Relaxed structures: InGaBi2

Films of InGaBi2 with (110) faces were cut to different thicknesses. Each has the bulk's composition, and bare surfaces. The in-plane lattice was held at the bulk's, and all atoms relaxed.

The (110) surface of InGaBi2 (I-42d), 4.6 Å film, relaxed in r2SCAN:
8
Lattice="8.008 0.0016 0 -2.6282 7.5644 0 0 0 15.5081" pbc="T T F"
Bi 4.197 2.586 6.167
Bi -1.078 6.586 6.358
Ga 3.831 0.165 7.397
In 6.468 3.904 7.44
Ga 7.835 0.166 8.112
In 2.464 3.903 8.068
Bi 2.926 6.587 9.15
Bi 0.193 2.585 9.341

The (110) surface of InGaBi2 (I-42d), 4.6 Å film, relaxed in PBEsol:
8
Lattice="7.9728 0 0 -2.6182 7.5306 0 0 0 15.5081" pbc="T T F"
Bi 4.174 2.573 6.176
Bi -1.063 6.552 6.355
Ga 3.814 0.165 7.413
In 6.432 3.889 7.444
Ga 7.8 0.165 8.095
In 2.445 3.889 8.064
Bi 2.924 6.552 9.153
Bi 0.188 2.573 9.332

The (110) surface of InGaBi2 (I-42d), 6.9 Å film, relaxed in r2SCAN:
12
Lattice="8.008 0.0016 0 -2.6282 7.5644 0 0 0 17.8182" pbc="T T F"
Bi 3.95 2.759 6.237
Bi -1.301 6.788 6.412
Ga 3.821 0.168 7.071
In 6.478 3.943 7.081
Bi 2.975 6.541 8.768
In 2.987 3.572 8.909
Ga -2.339 7.359 8.909
Bi 0.179 2.608 9.05
In 3.782 0.153 10.737
Ga 6.476 3.902 10.747
Bi -1.459 6.566 11.406
Bi 4.071 2.929 11.581

The (110) surface of InGaBi2 (I-42d), 6.9 Å film, relaxed in PBEsol:
12
Lattice="7.9728 0 0 -2.6182 7.5306 0 0 0 17.8182" pbc="T T F"
Bi 3.917 2.753 6.247
Bi -1.298 6.759 6.414
Ga 3.801 0.173 7.109
In 6.42 3.936 7.133
Bi 2.976 6.508 8.774
In 2.995 3.539 8.909
Ga -2.288 7.296 8.909
Bi 0.185 2.583 9.045
In 3.745 0.174 10.685
Ga 6.44 3.884 10.709
Bi -1.455 6.537 11.404
Bi 4.041 2.927 11.571

The (110) surface of InGaBi2 (I-42d), 9.2 Å film, relaxed in r2SCAN:
16
Lattice="8.008 0.0016 0 -2.6282 7.5644 0 0 0 20.1283" pbc="T T F"
Bi 3.948 2.733 6.175
Bi -1.269 6.765 6.356
Ga 3.773 0.21 7.198
In 6.4 3.966 7.156
In 2.825 3.66 8.722
Ga -2.467 7.46 8.736
Bi 2.899 6.597 8.924
Bi 0.092 2.654 9.108
Bi -1.222 6.436 11.02
Bi 4.213 2.815 11.205
Ga -1.153 3.678 11.392
In 1.511 7.442 11.407
Ga 2.459 3.993 12.93
In 7.714 0.184 12.972
Bi 0.045 2.983 13.773
Bi 2.633 6.516 13.954

The (110) surface of InGaBi2 (I-42d), 9.2 Å film, relaxed in PBEsol:
16
Lattice="7.9728 0 0 -2.6182 7.5306 0 0 0 20.1283" pbc="T T F"
Bi 3.932 2.714 6.185
Bi -1.251 6.729 6.36
Ga 3.757 0.211 7.241
In 6.354 3.954 7.199
In 2.804 3.645 8.708
Ga -2.453 7.428 8.721
Bi 2.892 6.565 8.959
Bi 0.088 2.64 9.131
Bi -1.221 6.406 10.997
Bi 4.201 2.8 11.169
Ga -1.144 3.662 11.407
In 1.495 7.41 11.42
In 7.663 0.189 12.93
Ga 2.448 3.977 12.887
Bi 0.058 2.964 13.768
Bi 2.623 6.479 13.943
